Relaxed structures: AgInSe2

In AgInSe2, one In atom in 8 was replaced by Al, Ti or Tl. All runs used one cell of 32 atoms, in which the atoms and the lattice relaxed.

Al substituting for In in AgInSe2 (I-42d), 1 in 8, relaxed in r2SCAN (VASP):
{"group": "I-4", "cell": {"a": 8.671, "c": 23.491}, "sites": [["Ag", "4e", 0, 0, 0.2487], ["Ag", "4f", 0, 0.5, 0.005], ["Ag", "8g", 0.2426, 0.2529, 0.8728], ["Al", "2d", 0, 0.5, 0.75], ["In", "2a", 0, 0, 0], ["In", "2b", 0, 0, 0.5], ["In", "2c", 0, 0.5, 0.25], ["In", "8g", 0.2439, 0.2522, 0.6267], ["Se", "8g", 0.0014, 0.2504, 0.5613], ["Se", "8g", 0.0015, 0.7477, 0.3125], ["Se", "8g", 0.0045, 0.2424, 0.0656], ["Se", "8g", 0.0057, 0.7309, 0.8071]]}

Al substituting for In in AgInSe2 (I-42d), 1 in 8, relaxed in PBEsol (VASP):
{"group": "I-4", "cell": {"a": 8.556, "c": 23.52}, "sites": [["Ag", "4e", 0, 0, 0.2493], ["Ag", "4f", 0, 0.5, 0.0043], ["Ag", "8g", 0.2426, 0.2535, 0.8729], ["Al", "2d", 0, 0.5, 0.75], ["In", "2a", 0, 0, 0], ["In", "2b", 0, 0, 0.5], ["In", "2c", 0, 0.5, 0.25], ["In", "8g", 0.2449, 0.2522, 0.6265], ["Se", "8g", 0.0003, 0.2461, 0.0654], ["Se", "8g", 0.0013, 0.7464, 0.5614], ["Se", "8g", 0.0018, 0.2494, 0.3126], ["Se", "8g", 0.0025, 0.7353, 0.8072]]}

Ti substituting for In in AgInSe2 (I-42d), 1 in 8, spin-polarized, relaxed in r2SCAN (VASP):
{"group": "I-4", "cell": {"a": 8.662, "c": 23.72}, "sites": [["Ag", "4e", 0, 0, 0.2482], ["Ag", "4f", 0, 0.5, 0.0012], ["Ag", "8g", 0.2414, 0.2528, 0.873], ["In", "2a", 0, 0, 0], ["In", "2b", 0, 0, 0.5], ["In", "2c", 0, 0.5, 0.25], ["In", "8g", 0.2475, 0.7497, 0.3747], ["Se", "8g", 0.0002, 0.2458, 0.0637], ["Se", "8g", 0.0005, 0.252, 0.3122], ["Se", "8g", 0.0034, 0.2478, 0.5623], ["Se", "8g", 0.0094, 0.7353, 0.8094], ["Ti", "2d", 0, 0.5, 0.75]]}

Ti substituting for In in AgInSe2 (I-42d), 1 in 8, spin-polarized, relaxed in PBEsol (VASP):
{"group": "I-4", "cell": {"a": 8.545, "c": 23.695}, "sites": [["Ag", "4e", 0, 0, 0.2488], ["Ag", "4f", 0, 0.5, 0.0023], ["Ag", "8g", 0.2403, 0.2549, 0.8729], ["In", "2a", 0, 0, 0], ["In", "2b", 0, 0, 0.5], ["In", "2c", 0, 0.5, 0.25], ["In", "8g", 0.2478, 0.7496, 0.3746], ["Se", "8g", 0.0007, 0.2523, 0.562], ["Se", "8g", 0.0042, 0.249, 0.3122], ["Se", "8g", 0.0045, 0.7519, 0.0643], ["Se", "8g", 0.0062, 0.7366, 0.8081], ["Ti", "2d", 0, 0.5, 0.75]]}

Tl substituting for In in AgInSe2 (I-42d), 1 in 8, relaxed in r2SCAN (VASP):
{"group": "I-4", "cell": {"a": 8.704, "c": 23.83}, "sites": [["Ag", "4e", 0, 0, 0.2497], ["Ag", "4f", 0, 0.5, 0.5021], ["Ag", "8g", 0.2477, 0.2518, 0.3758], ["In", "2a", 0, 0, 0], ["In", "2b", 0, 0, 0.5], ["In", "2c", 0, 0.5, 0.25], ["In", "8g", 0.2479, 0.2508, 0.1245], ["Se", "8g", 0.0019, 0.7529, 0.8147], ["Se", "8g", 0.0031, 0.2486, 0.0613], ["Se", "8g", 0.0038, 0.7467, 0.3124], ["Se", "8g", 0.0038, 0.2452, 0.563], ["Tl", "2d", 0, 0.5, 0.75]]}

Tl substituting for In in AgInSe2 (I-42d), 1 in 8, relaxed in PBEsol (VASP):
{"group": "I-4", "cell": {"a": 8.594, "c": 23.81}, "sites": [["Ag", "4e", 0, 0, 0.2497], ["Ag", "4f", 0, 0.5, 0.5017], ["Ag", "8g", 0.248, 0.2514, 0.3756], ["In", "2a", 0, 0, 0], ["In", "2b", 0, 0, 0.5], ["In", "2c", 0, 0.5, 0.25], ["In", "8g", 0.2478, 0.2507, 0.1245], ["Se", "8g", 0.0004, 0.7501, 0.3124], ["Se", "8g", 0.0005, 0.2487, 0.563], ["Se", "8g", 0.0005, 0.7482, 0.0614], ["Se", "8g", 0.0012, 0.244, 0.8146], ["Tl", "2d", 0, 0.5, 0.75]]}
